Relaxed structures: SnSi3C2Ge2

In SnSi3C2Ge2, every Sn atom was replaced by Nb, Hf, Ta or Pb. Each began in the structure of SnSi3C2Ge2, and the atoms and the lattice relaxed within its symmetry.

SnSi3C2Ge2 (P3m1), unstable to distortion according to a learned potential, relaxed in rev-vdW-DF2 (VASP):
{"group": "P3m1", "cell": {"a": 3.089, "c": 31.03}, "sites": [["C", "1a", 0, 0, 0.1211], ["C", "1a", 0, 0, 0.6659], ["C", "1c", "2/3", "1/3", 0.2019], ["C", "1c", "2/3", "1/3", 0.7476], ["Ge", "1a", 0, 0, 0.3747], ["Ge", "1a", 0, 0, 0.8747], ["Ge", "1c", "2/3", "1/3", 0.0232], ["Ge", "1c", "2/3", "1/3", 0.5644], ["Si", "1a", 0, 0, 0.1846], ["Si", "1a", 0, 0, 0.7269], ["Si", "1a", 0, 0, 0.9628], ["Si", "1c", "2/3", "1/3", 0.103], ["Si", "1c", "2/3", "1/3", 0.6448], ["Si", "1c", "2/3", "1/3", 0.8088], ["Sn", "1a", 0, 0, 0.4686], ["Sn", "1c", "2/3", "1/3", 0.277]]}

NbSi3C2Ge2 (P3m1), unstable to distortion according to a learned potential, relaxed in rev-vdW-DF2 (VASP):
{"group": "P3m1", "cell": {"a": 3.062, "c": 28.78}, "sites": [["C", "1a", 0, 0, 0.1366], ["C", "1a", 0, 0, 0.6455], ["C", "1c", "2/3", "1/3", 0.2241], ["C", "1c", "2/3", "1/3", 0.7335], ["Ge", "1a", 0, 0, 0.3765], ["Ge", "1a", 0, 0, 0.8722], ["Ge", "1c", "2/3", "1/3", 0.0308], ["Ge", "1c", "2/3", "1/3", 0.5397], ["Nb", "1a", 0, 0, 0.4678], ["Nb", "1c", "2/3", "1/3", 0.299], ["Si", "1a", 0, 0, 0.2058], ["Si", "1a", 0, 0, 0.7119], ["Si", "1a", 0, 0, 0.9655], ["Si", "1c", "2/3", "1/3", 0.1173], ["Si", "1c", "2/3", "1/3", 0.6236], ["Si", "1c", "2/3", "1/3", 0.8002]]}

HfSi3C2Ge2 (P3m1), unstable to distortion according to a learned potential, relaxed in rev-vdW-DF2 (VASP):
{"group": "P3m1", "cell": {"a": 3.095, "c": 29.055}, "sites": [["C", "1a", 0, 0, 0.1333], ["C", "1a", 0, 0, 0.6487], ["C", "1c", "2/3", "1/3", 0.2197], ["C", "1c", "2/3", "1/3", 0.7358], ["Ge", "1a", 0, 0, 0.3764], ["Ge", "1a", 0, 0, 0.8732], ["Ge", "1c", "2/3", "1/3", 0.029], ["Ge", "1c", "2/3", "1/3", 0.5439], ["Hf", "1a", 0, 0, 0.4686], ["Hf", "1c", "2/3", "1/3", 0.2957], ["Si", "1a", 0, 0, 0.2015], ["Si", "1a", 0, 0, 0.7145], ["Si", "1a", 0, 0, 0.9666], ["Si", "1c", "2/3", "1/3", 0.1141], ["Si", "1c", "2/3", "1/3", 0.6271], ["Si", "1c", "2/3", "1/3", 0.8019]]}

TaSi3C2Ge2 (P3m1), unstable to distortion according to a learned potential, relaxed in rev-vdW-DF2 (VASP):
{"group": "P3m1", "cell": {"a": 3.057, "c": 28.812}, "sites": [["C", "1a", 0, 0, 0.1368], ["C", "1a", 0, 0, 0.6456], ["C", "1c", "2/3", "1/3", 0.2243], ["C", "1c", "2/3", "1/3", 0.7335], ["Ge", "1a", 0, 0, 0.3763], ["Ge", "1a", 0, 0, 0.8721], ["Ge", "1c", "2/3", "1/3", 0.0309], ["Ge", "1c", "2/3", "1/3", 0.54], ["Si", "1a", 0, 0, 0.2056], ["Si", "1a", 0, 0, 0.7119], ["Si", "1a", 0, 0, 0.9654], ["Si", "1c", "2/3", "1/3", 0.1172], ["Si", "1c", "2/3", "1/3", 0.6238], ["Si", "1c", "2/3", "1/3", 0.8002], ["Ta", "1a", 0, 0, 0.4676], ["Ta", "1c", "2/3", "1/3", 0.2988]]}

PbSi3C2Ge2 (P3m1), unstable to distortion according to a learned potential, relaxed in rev-vdW-DF2 (VASP):
{"group": "P3m1", "cell": {"a": 3.112, "c": 31.418}, "sites": [["C", "1a", 0, 0, 0.1176], ["C", "1a", 0, 0, 0.6682], ["C", "1c", "2/3", "1/3", 0.1969], ["C", "1c", "2/3", "1/3", 0.7488], ["Ge", "1a", 0, 0, 0.3763], ["Ge", "1a", 0, 0, 0.8746], ["Ge", "1c", "2/3", "1/3", 0.0214], ["Ge", "1c", "2/3", "1/3", 0.5685], ["Pb", "1a", 0, 0, 0.473], ["Pb", "1c", "2/3", "1/3", 0.2756], ["Si", "1a", 0, 0, 0.1808], ["Si", "1a", 0, 0, 0.7287], ["Si", "1a", 0, 0, 0.9619], ["Si", "1c", "2/3", "1/3", 0.1005], ["Si", "1c", "2/3", "1/3", 0.6477], ["Si", "1c", "2/3", "1/3", 0.8094]]}

PbSi3C2Ge2 (P3m1), held on the lattice of SnSi3C2Ge2, relaxed in rev-vdW-DF2 (VASP):
{"group": "P3m1", "cell": {"a": 3.089, "c": 31.026}, "sites": [["C", "1a", 0, 0, 0.1185], ["C", "1a", 0, 0, 0.6669], ["C", "1c", "2/3", "1/3", 0.1986], ["C", "1c", "2/3", "1/3", 0.7482], ["Ge", "1a", 0, 0, 0.3758], ["Ge", "1a", 0, 0, 0.875], ["Ge", "1c", "2/3", "1/3", 0.0217], ["Ge", "1c", "2/3", "1/3", 0.5667], ["Pb", "1a", 0, 0, 0.4724], ["Pb", "1c", "2/3", "1/3", 0.2778], ["Si", "1a", 0, 0, 0.1822], ["Si", "1a", 0, 0, 0.7279], ["Si", "1a", 0, 0, 0.9616], ["Si", "1c", "2/3", "1/3", 0.1011], ["Si", "1c", "2/3", "1/3", 0.6462], ["Si", "1c", "2/3", "1/3", 0.8094]]}
